Monoclinic RbKLiP from first principles

RbKLiP was modelled from CsNaCuP (P21/m) by replacing Cs by Rb, then replacing Na by K, then replacing Cu by Li.

Method
The geometry is from HSE06 (VASP, 520 eV cutoff) under symmetry constraints. Single-point runs followed with MVS (VASP). Values from r2SCAN (VASP) and the machine-learned potential SevenNet-l3i5 follow a separate relaxation.

Computing times, on virtual CPUs of a shared AMD EPYC server
Method | k-points | One run
HSE06 (VASP) | 3×3×3 | 4.3 min on 12 CPUs
r2SCAN (VASP) | 5×5×4 | 4.7 min on 4 CPUs
LAK (VASP) | 5×5×4 | 19 min on 2 CPUs
MVS (VASP) | 5×5×4 | 16 min on 1 CPU
TPSSh (VASP) | 3×3×3 | 2.3 min on 12 CPUs
SevenNet-l3i5 | n/a | under 1 s on 1 CPU
One run is the wall time to compute the 8-atom cell from scratch, at fixed geometry with those k-points, plus any analysis of its bands, orbitals and charges, which differs between methods. Semilocal runs correct the energies, forces and stresses of HSE06 (VASP) for a coarse k-mesh, and a single run's time leaves them out.

The formation energy's elemental references include orthorhombic P. MVS is the meta-GGA “made very simple”, a forerunner of SCAN. The HSE06 k-mesh is coarse, which can put its gap about 0.05 eV off.

Properties
Property | Method and value
Band gap (eV) | HSE06 gives 1.57, r2SCAN gives 1.41, MVS gives 1.78
Formation energy (eV/atom) | HSE06 gives −0.398, r2SCAN gives −0.493, SevenNet-l3i5 gives −0.350
Volume per atom (Å³) | HSE06 gives 30.12, r2SCAN gives 29.94, SevenNet-l3i5 gives 31.20
Bulk modulus (GPa) | SevenNet-l3i5 gives 18
Harmonic-mean electron mass (m_e) | HSE06 gives 0.215, r2SCAN gives 0.228, MVS gives 0.259

In HSE06 the gap is indirect; the conduction edge is mainly P s and Rb s. Local-orbital LDA in the program SIESTA disagrees on the band gap, giving 0.77 eV. PBEsol in the program GPAW disagrees on the band gap, giving 0.96 eV.

Stability
At 0 K, SevenNet-l3i5 finds no imaginary vibration in a supercell of 64 atoms.

Structure
The crystal is monoclinic (P21/m). Its primitive cell in fractional coordinates:
a, b, c = 6.241, 5.955, 6.687 Å; α, β, γ = 90°, 104.14°, 90°
K 0.7967 0.75 0.4764
K 0.2033 0.25 0.5236
P 0.2214 0.75 0.2465
P 0.7786 0.25 0.7535
Li 0 0.5 0
Li 0 0 0
Rb 0.455 0.75 0.804
Rb 0.545 0.25 0.196